Relaxed structures: La6Ru2Zn

In La6Ru2Zn, one Zn atom in 4 was replaced by Al or Ga. All runs used one cell of 36 atoms, in which the atoms and the lattice relaxed.

La6Ru2Zn (C2/m), relaxed in PBEsol:
{"group": "C2/m", "cell": {"a": 10.13, "b": 5.227, "c": 9.079, "beta": 99.47}, "sites": [["La", "4i", 0.0628, 0, 0.3421], ["La", "4i", 0.1172, 0.5, 0.6679], ["La", "4i", 0.1895, 0.5, 0.1089], ["Ru", "4i", 0.2269, 0.5, 0.3821], ["Zn", "2a", 0, 0, 0]]}

Al substituting for Zn in La6Ru2Zn (C2/m), 1 in 4, relaxed in r2SCAN:
{"group": "C2/m", "cell": {"a": 18.51, "b": 10.609, "c": 12.858, "beta": 126.36}, "sites": [["Al", "2a", 0, 0, 0], ["La", "4i", 0.0201, 0, 0.3791], ["La", "4i", 0.0212, 0.5, 0.382], ["La", "4i", 0.1389, 0.5, 0.935], ["La", "4i", 0.1416, 0, 0.9343], ["La", "4i", 0.2105, 0.5, 0.3106], ["La", "4i", 0.2114, 0, 0.3088], ["La", "8j", 0.0375, 0.2501, 0.1917], ["La", "8j", 0.1118, 0.2494, 0.5647], ["La", "8j", 0.2265, 0.25, 0.1187], ["Ru", "4i", 0.1737, 0.5, 0.7259], ["Ru", "4i", 0.1747, 0, 0.7243], ["Ru", "8j", 0.0773, 0.2519, 0.7726], ["Zn", "2b", 0, 0.5, 0], ["Zn", "4f", 0.25, 0.25, 0.5]]}

Al substituting for Zn in La6Ru2Zn (C2/m), 1 in 4, relaxed in PBEsol:
{"group": "C2/m", "cell": {"a": 18.181, "b": 10.516, "c": 12.473, "beta": 127.04}, "sites": [["Al", "2a", 0, 0, 0], ["La", "4i", 0.0234, 0, 0.3799], ["La", "4i", 0.0245, 0.5, 0.3833], ["La", "4i", 0.1404, 0.5, 0.9384], ["La", "4i", 0.143, 0, 0.9378], ["La", "4i", 0.209, 0.5, 0.3117], ["La", "4i", 0.2105, 0, 0.3111], ["La", "8j", 0.039, 0.2506, 0.19], ["La", "8j", 0.11, 0.2492, 0.5614], ["La", "8j", 0.2236, 0.25, 0.1176], ["Ru", "4i", 0.1713, 0.5, 0.7257], ["Ru", "4i", 0.1723, 0, 0.7243], ["Ru", "8j", 0.0794, 0.2517, 0.7732], ["Zn", "2b", 0, 0.5, 0], ["Zn", "4f", 0.25, 0.25, 0.5]]}

Ga substituting for Zn in La6Ru2Zn (C2/m), 1 in 4, relaxed in r2SCAN:
{"group": "C2/m", "cell": {"a": 18.488, "b": 10.596, "c": 12.832, "beta": 126.27}, "sites": [["Ga", "2a", 0, 0, 0], ["La", "4i", 0.0207, 0, 0.3799], ["La", "4i", 0.0214, 0.5, 0.3813], ["La", "4i", 0.1386, 0.5, 0.9351], ["La", "4i", 0.1404, 0, 0.936], ["La", "4i", 0.2107, 0, 0.3076], ["La", "4i", 0.2109, 0.5, 0.3107], ["La", "8j", 0.0377, 0.2484, 0.1899], ["La", "8j", 0.1115, 0.25, 0.5644], ["La", "8j", 0.2278, 0.2512, 0.1193], ["Ru", "4i", 0.1739, 0.5, 0.7264], ["Ru", "4i", 0.1741, 0, 0.7246], ["Ru", "8j", 0.0768, 0.2503, 0.7738], ["Zn", "2b", 0, 0.5, 0], ["Zn", "4f", 0.25, 0.25, 0.5]]}

Ga substituting for Zn in La6Ru2Zn (C2/m), 1 in 4, relaxed in PBEsol:
{"group": "C2/m", "cell": {"a": 18.158, "b": 10.496, "c": 12.451, "beta": 126.93}, "sites": [["Ga", "2a", 0, 0, 0], ["La", "4i", 0.0241, 0, 0.3809], ["La", "4i", 0.0248, 0.5, 0.3828], ["La", "4i", 0.1401, 0.5, 0.9382], ["La", "4i", 0.1417, 0, 0.9389], ["La", "4i", 0.2094, 0.5, 0.3118], ["La", "4i", 0.2095, 0, 0.3097], ["La", "8j", 0.0392, 0.2489, 0.1885], ["La", "8j", 0.1099, 0.25, 0.5613], ["La", "8j", 0.2247, 0.251, 0.1181], ["Ru", "4i", 0.1716, 0, 0.7243], ["Ru", "4i", 0.1716, 0.5, 0.726], ["Ru", "8j", 0.0788, 0.2504, 0.7737], ["Zn", "2b", 0, 0.5, 0], ["Zn", "4f", 0.25, 0.25, 0.5]]}
